Relaxed structures: Sb2SSeTe

Films of Sb2SSeTe with (010) faces were cut to different thicknesses. Each has the bulk's composition, and bare surfaces. Indices refer to the conventional cell of the ordered crystal (P21/m). The in-plane lattice was held at the bulk's, and all atoms relaxed.

The (010) surface of Sb2SSeTe (P21/m), 4.1 Å film, relaxed in PBEsol (VASP):
10
Lattice="10.1658 0.032 0 -1.8027 6.7664 0 0 0 15.029" pbc="T T F"
S 5.567 6.349 5.96
Sb 8.119 1.979 6.132
Se -1.21 5.098 6.742
Sb 1.741 1.385 7.104
Te 5.789 2.711 7.467
Te 2.574 4.088 7.562
Sb 6.622 5.413 7.925
Se 9.573 1.7 8.287
Sb 0.244 4.819 8.897
S 2.796 0.449 9.069

The (010) surface of Sb2SSeTe (P21/m), 6.1 Å film, relaxed in PBEsol (VASP):
15
Lattice="10.1658 0.032 0 -1.8027 6.7664 0 0 0 17.0579" pbc="T T F"
Sb 7.806 2.012 6.447
Sb 1.577 1.247 6.601
Se 8.686 5.264 6.582
S 5.202 6.501 6.639
Te 2.914 3.707 7.078
S 2.946 0.411 8.529
Se 9.66 1.776 8.529
Te 5.964 2.807 8.529
Sb 0.205 4.683 8.529
Sb 6.717 5.675 8.529
Te 2.914 3.707 9.98
S 5.202 6.501 10.419
Sb 1.577 1.247 10.457
Se 8.686 5.264 10.476
Sb 7.806 2.012 10.611

The (010) surface of Sb2SSeTe (P21/m), 8.1 Å film, relaxed in PBEsol (VASP):
20
Lattice="10.1658 0.032 0 -1.8027 6.7664 0 0 0 19.0869" pbc="T T F"
Sb 0.824 0.449 6.305
Te 1.943 3.08 6.305
Sb 7.113 1.208 6.839
Se 8.16 4.265 6.791
S 4.706 5.545 7.071
S 0.864 6.497 7.73
Se 9.302 0.947 8.28
Sb 0.266 4.124 8.268
Sb 6.415 4.87 8.679
Te 5.488 2.09 8.95
Te 2.875 4.708 10.137
Sb 1.948 1.929 10.408
Sb 8.097 2.675 10.819
Se -0.939 5.851 10.807
S 7.499 0.302 11.357
S 3.657 1.254 12.016
Sb 1.251 5.59 12.248
Se 0.203 2.533 12.295
Te 6.42 3.719 12.782
Sb 7.539 6.35 12.782
